Relaxed structures: SnO

In SnO, one Sn atom in 16 was replaced by Ge, Ag or Pb. All runs used one cell of 32 atoms, in which the atoms and the lattice relaxed.

SnO (P4/nmm), relaxed in r2SCAN+rVV10+SOC:
{"group": "P4/nmm", "origin": 2, "cell": {"a": 3.791, "c": 4.763}, "sites": [["O", "2a", 0.25, 0.75, 0], ["Sn", "2c", 0.25, 0.25, 0.2408]]}

Ge substituting for Sn in SnO (P4/nmm), 1 in 16, relaxed in r2SCAN+rVV10:
{"group": "I4mm", "cell": {"a": 10.685, "c": 9.499}, "sites": [["Ge", "2a", 0, 0, 0.977], ["O", "8c", 0.1214, 0.1214, 0.8765], ["O", "8c", 0.1249, 0.1249, 0.3771], ["O", "16e", 0.1254, 0.3741, 0.8747], ["Sn", "2a", 0, 0, 0.4982], ["Sn", "4b", 0, 0.5, 0.4954], ["Sn", "8c", 0.2486, 0.2486, 0.997], ["Sn", "8d", 0, 0.2483, 0.2544], ["Sn", "8d", 0, 0.2493, 0.7543]]}

Ge substituting for Sn in SnO (P4/nmm), 1 in 16, relaxed in rVV10:
{"group": "I4mm", "cell": {"a": 10.959, "c": 9.856}, "sites": [["Ge", "2a", 0, 0, 0.9761], ["O", "8c", 0.1216, 0.1216, 0.8765], ["O", "8c", 0.125, 0.125, 0.3769], ["O", "16e", 0.1254, 0.3741, 0.8746], ["Sn", "2a", 0, 0, 0.4955], ["Sn", "4b", 0, 0.5, 0.4927], ["Sn", "8c", 0.2487, 0.2487, 0.9943], ["Sn", "8d", 0, 0.2483, 0.2569], ["Sn", "8d", 0, 0.2491, 0.7569]]}

Ag substituting for Sn in SnO (P4/nmm), 1 in 16, relaxed in r2SCAN+rVV10:
{"group": "I4mm", "cell": {"a": 10.665, "c": 9.367}, "sites": [["Ag", "2a", 0, 0, 0.027], ["O", "8c", 0.1248, 0.1248, 0.3762], ["O", "8c", 0.1315, 0.1315, 0.8708], ["O", "16e", 0.123, 0.3751, 0.3731], ["Sn", "2a", 0, 0, 0.4991], ["Sn", "4b", 0, 0.5, 0.4945], ["Sn", "8c", 0.2485, 0.2485, 0.9954], ["Sn", "8d", 0, 0.2434, 0.7551], ["Sn", "8d", 0, 0.2494, 0.2524]]}

Ag substituting for Sn in SnO (P4/nmm), 1 in 16, relaxed in rVV10:
{"group": "I4mm", "cell": {"a": 10.961, "c": 9.725}, "sites": [["Ag", "2a", 0, 0, 0.0138], ["O", "8c", 0.125, 0.125, 0.3744], ["O", "8c", 0.1317, 0.1317, 0.8716], ["O", "16e", 0.1229, 0.3753, 0.3746], ["Sn", "2a", 0, 0, 0.4942], ["Sn", "4b", 0, 0.5, 0.493], ["Sn", "8c", 0.2489, 0.2489, 0.993], ["Sn", "8d", 0, 0.2442, 0.7583], ["Sn", "8d", 0, 0.2505, 0.255]]}

Pb substituting for Sn in SnO (P4/nmm), 1 in 16, relaxed in r2SCAN+rVV10:
{"group": "I4mm", "cell": {"a": 10.76, "c": 9.584}, "sites": [["O", "8c", 0.1249, 0.1249, 0.3755], ["O", "8c", 0.1287, 0.1287, 0.8714], ["O", "16e", 0.1237, 0.3752, 0.3746], ["Pb", "2a", 0, 0, 0.0091], ["Sn", "2a", 0, 0, 0.4954], ["Sn", "4b", 0, 0.5, 0.4942], ["Sn", "8c", 0.2498, 0.2498, 0.4936], ["Sn", "8d", 0, 0.2488, 0.7546], ["Sn", "8d", 0, 0.2518, 0.2576]]}

Pb substituting for Sn in SnO (P4/nmm), 1 in 16, relaxed in rVV10:
{"group": "I4mm", "cell": {"a": 11.03, "c": 9.912}, "sites": [["O", "8c", 0.1249, 0.1249, 0.3748], ["O", "8c", 0.1284, 0.1284, 0.8725], ["O", "16e", 0.1238, 0.3751, 0.3747], ["Pb", "2a", 0, 0, 0.0056], ["Sn", "2a", 0, 0, 0.4924], ["Sn", "4b", 0, 0.5, 0.4922], ["Sn", "8c", 0.2496, 0.2496, 0.4916], ["Sn", "8d", 0, 0.249, 0.7572], ["Sn", "8d", 0, 0.2516, 0.259]]}

Pb substituting for Sn in SnO (P4/nmm), 1 in 16, relaxed in r2SCAN+rVV10+SOC:
{"group": "I4mm", "cell": {"a": 10.753, "c": 9.578}, "sites": [["O", "8c", 0.1249, 0.1249, 0.3754], ["O", "8c", 0.1286, 0.1286, 0.8714], ["O", "16e", 0.1238, 0.3752, 0.3746], ["Pb", "2a", 0, 0, 0.0091], ["Sn", "2a", 0, 0, 0.4954], ["Sn", "4b", 0, 0.5, 0.4944], ["Sn", "8c", 0.2498, 0.2498, 0.4938], ["Sn", "8d", 0, 0.2489, 0.7545], ["Sn", "8d", 0, 0.2518, 0.2573]]}
